Relaxed structures: SrZnBiF

In SrZnBiF, a fraction x of the Bi atoms was replaced by As. Every composition used one cell of 16 atoms with 4 of these sites, and the atoms and the lattice relaxed.

SrZnBiF (P4/nmm), relaxed in HSE06:
{"group": "P4/nmm", "origin": 2, "cell": {"a": 4.377, "c": 9.642}, "sites": [["Bi", "2c", 0.25, 0.25, 0.183], ["F", "2b", 0.25, 0.75, 0.5], ["Sr", "2c", 0.25, 0.25, 0.6333], ["Zn", "2a", 0.25, 0.75, 0]]}

SrZnBiF (P4/nmm), relaxed in PBEsol:
{"group": "P4/nmm", "origin": 2, "cell": {"a": 4.343, "c": 9.417}, "sites": [["Bi", "2c", 0.25, 0.25, 0.1854], ["F", "2b", 0.25, 0.75, 0.5], ["Sr", "2c", 0.25, 0.25, 0.6344], ["Zn", "2a", 0.25, 0.75, 0]]}

Sr4Zn4Bi3AsF4 (I4mm), relaxed in PBEsol:
{"group": "I4mm", "cell": {"a": 6.048, "c": 18.652}, "sites": [["As", "2a", 0, 0, 0.1603], ["Bi", "2a", 0, 0, 0.6571], ["Bi", "4b", 0, 0.5, 0.34], ["F", "8c", 0.2483, 0.2483, 0.0022], ["Sr", "2a", 0, 0, 0.4354], ["Sr", "2a", 0, 0, 0.9321], ["Sr", "4b", 0, 0.5, 0.0727], ["Zn", "8c", 0.2362, 0.2362, 0.2452]]}

Sr4Zn4Bi3AsF4 (I4mm), relaxed in r2SCAN:
{"group": "I4mm", "cell": {"a": 6.09, "c": 18.897}, "sites": [["As", "2a", 0, 0, 0.162], ["Bi", "2a", 0, 0, 0.6578], ["Bi", "4b", 0, 0.5, 0.3392], ["F", "8c", 0.2482, 0.2482, 0.002], ["Sr", "2a", 0, 0, 0.4354], ["Sr", "2a", 0, 0, 0.9321], ["Sr", "4b", 0, 0.5, 0.072], ["Zn", "8c", 0.2368, 0.2368, 0.2456]]}

Sr2Zn2BiAsF2 (Imma), relaxed in PBEsol:
{"group": "Imma", "cell": {"a": 5.938, "b": 5.981, "c": 18.457}, "sites": [["As", "4e", 0, 0.25, 0.3356], ["Bi", "4e", 0, 0.25, 0.8415], ["F", "8f", 0.2468, 0, 0.5], ["Sr", "4e", 0, 0.25, 0.0705], ["Sr", "4e", 0, 0.25, 0.5731], ["Zn", "8g", 0.25, 0.0216, 0.25]]}

Sr2Zn2BiAsF2 (Imma), relaxed in r2SCAN:
{"group": "Imma", "cell": {"a": 5.985, "b": 6.024, "c": 18.682}, "sites": [["As", "4e", 0, 0.25, 0.1659], ["Bi", "4e", 0, 0.25, 0.6594], ["F", "8f", 0.2465, 0, 0], ["Sr", "4e", 0, 0.25, 0.43], ["Sr", "4e", 0, 0.25, 0.9272], ["Zn", "8g", 0.25, 0.021, 0.25]]}

Sr4Zn4BiAs3F4 (I4mm), relaxed in PBEsol:
{"group": "I4mm", "cell": {"a": 5.851, "c": 18.283}, "sites": [["As", "2a", 0, 0, 0.1681], ["As", "4b", 0, 0.5, 0.3383], ["Bi", "2a", 0, 0, 0.6606], ["F", "8c", 0.2483, 0.2483, 0.9977], ["Sr", "2a", 0, 0, 0.4235], ["Sr", "2a", 0, 0, 0.9204], ["Sr", "4b", 0, 0.5, 0.0707], ["Zn", "8c", 0.2407, 0.2407, 0.2547]]}

Sr4Zn4BiAs3F4 (I4mm), relaxed in r2SCAN:
{"group": "I4mm", "cell": {"a": 5.897, "c": 18.501}, "sites": [["As", "2a", 0, 0, 0.1696], ["As", "4b", 0, 0.5, 0.337], ["Bi", "2a", 0, 0, 0.6614], ["F", "8c", 0.2482, 0.2482, 0.9978], ["Sr", "2a", 0, 0, 0.4241], ["Sr", "2a", 0, 0, 0.9211], ["Sr", "4b", 0, 0.5, 0.0704], ["Zn", "8c", 0.241, 0.241, 0.2545]]}

SrZnAsF (P4/nmm), relaxed in HSE06:
{"group": "P4/nmm", "origin": 2, "cell": {"a": 4.116, "c": 9.176}, "sites": [["As", "2c", 0.25, 0.25, 0.1683], ["F", "2b", 0.25, 0.75, 0.5], ["Sr", "2c", 0.25, 0.25, 0.6522], ["Zn", "2a", 0.25, 0.75, 0]]}

SrZnAsF (P4/nmm), relaxed in PBEsol:
{"group": "P4/nmm", "origin": 2, "cell": {"a": 4.066, "c": 9.018}, "sites": [["As", "2c", 0.25, 0.25, 0.1707], ["F", "2b", 0.25, 0.75, 0.5], ["Sr", "2c", 0.25, 0.25, 0.6542], ["Zn", "2a", 0.25, 0.75, 0]]}
